Relaxed structures: SrSc2HfO6

Biaxial strain was applied to SrSc2HfO6 in the (001) plane. Positive strain is tensile. Indices refer to the conventional cell of the ordered crystal (Imm2). The atoms and the rest of the lattice relaxed, so that the only stress is the imposed one.

SrSc2HfO6 (Imm2), -1.5% biaxial strain in the (001) plane, relaxed in PBEsol:
{"group": "Imm2", "cell": {"a": 5.667, "b": 7.813, "c": 5.537}, "sites": [["Hf", "2a", 0, 0, 0.949], ["O", "2a", 0, 0, 0.3147], ["O", "2b", 0, 0.5, 0.5961], ["O", "8e", 0.2217, 0.175, 0.7815], ["Sc", "4d", 0, 0.2558, 0.4998], ["Sr", "2b", 0, 0.5, 0.0146]]}

SrSc2HfO6 (Imm2), -0.75% biaxial strain in the (001) plane, relaxed in PBEsol:
{"group": "Imm2", "cell": {"a": 5.71, "b": 7.873, "c": 5.507}, "sites": [["Hf", "2a", 0, 0, 0.9477], ["O", "2a", 0, 0, 0.3142], ["O", "2b", 0, 0.5, 0.5953], ["O", "8e", 0.2211, 0.1746, 0.7815], ["Sc", "4d", 0, 0.2567, 0.5001], ["Sr", "2b", 0, 0.5, 0.0165]]}

SrSc2HfO6 (Imm2), +0.75% biaxial strain in the (001) plane, relaxed in PBEsol:
{"group": "Imm2", "cell": {"a": 5.796, "b": 7.992, "c": 5.447}, "sites": [["Hf", "2a", 0, 0, 0.0552], ["O", "2a", 0, 0, 0.687], ["O", "2b", 0, 0.5, 0.4063], ["O", "8e", 0.22, 0.1738, 0.2184], ["Sc", "4d", 0, 0.2586, 0.4992], ["Sr", "2b", 0, 0.5, 0.9796]]}

SrSc2HfO6 (Imm2), +1.5% biaxial strain in the (001) plane, relaxed in PBEsol:
{"group": "Imm2", "cell": {"a": 5.839, "b": 8.051, "c": 5.417}, "sites": [["Hf", "2a", 0, 0, 0.0567], ["O", "2a", 0, 0, 0.6876], ["O", "2b", 0, 0.5, 0.4072], ["O", "8e", 0.2195, 0.1734, 0.2184], ["Sc", "4d", 0, 0.2595, 0.4987], ["Sr", "2b", 0, 0.5, 0.9776]]}

SrSc2HfO6 (Imm2), +1.5% biaxial strain in the (001) plane, other dimensions held, relaxed in PBEsol:
{"group": "Imm2", "cell": {"a": 5.839, "b": 8.051, "c": 5.477}, "sites": [["Hf", "2a", 0, 0, 0.0567], ["O", "2a", 0, 0, 0.6906], ["O", "2b", 0, 0.5, 0.4056], ["O", "8e", 0.2197, 0.1733, 0.2181], ["Sc", "4d", 0, 0.2598, 0.4981], ["Sr", "2b", 0, 0.5, 0.9786]]}
